Computed properties of PbBiInTe4 (I-4m2)

PbBiInTe4 was built from SnBiSbTe4 (I-4m2; itself made from GeSb2Te4 by substitution) by replacing Sn by Pb, then replacing Sb by In.

Method
VASP relaxed the cell in r2SCAN, with PBE PAW potentials (In_d, Te, Pb_d, Bi_d), a 450 eV cutoff, Gaussian smearing of 0.1 eV. A copy was also relaxed with PBEsol (VASP) and the machine-learned potential MACE-MPA-0.

Computing times, on virtual CPUs of a shared server
Method | k-points | One run
r2SCAN (VASP) | 8×8×8 | not given
r2SCAN (GPAW) | 8×8×8 | 7.4 min on 8 CPUs
PBEsol (VASP) | 8×8×8 | not given
MACE-MPA-0 | n/a | under 1 s on 1 CPU
One run is the wall time to compute the 7-atom cell from scratch, at fixed geometry with those k-points, plus any analysis of its bands, orbitals and charges, which differs between methods.

A machine-learned potential finds that this structure, once disturbed, distorts and gains at least 44 meV per atom. The density of states is a broadened average over interpolated bands, and can be 20% or more from the value at the Fermi level itself. The orbitals' densities at the program's own Fermi level add up to more than the r2SCAN density of states. Two such values in three are over 10% too low, and some by half.

Properties
Property | r2SCAN | PBEsol | MACE-MPA-0
Formation energy (eV/atom) | −0.239 | −0.133 | −0.202
Volume per atom (Å³) | 35.54 | 34.24 | 36.20
Density of states at E_F (states/eV per atom) | 0.22 | 0.29 | n/a

It has no band gap in r2SCAN, and the states at the Fermi level are mainly Te p. The tight-binding model GFN1-xTB disagrees on the volume per atom, giving 30.72 Å³.

Stability
At 0 K, MACE-MPA-0 finds it unstable, with imaginary vibration at the zone centre (down to 63i cm⁻¹).

Structure
The crystal is tetragonal (I-4m2). Its primitive cell in extended XYZ format, in Å:
7
Lattice="-3.1625 3.1625 6.2182 3.1625 -3.1625 6.2182 3.1625 3.1625 -6.2182" pbc="T T T"
Pb 0 0 0
In 3.162 0 3.109
Te 3.162 0 6.02
Te 0 0 3.147
Te 3.162 0 0.198
Te 0 0 9.29
Bi 0 0 6.218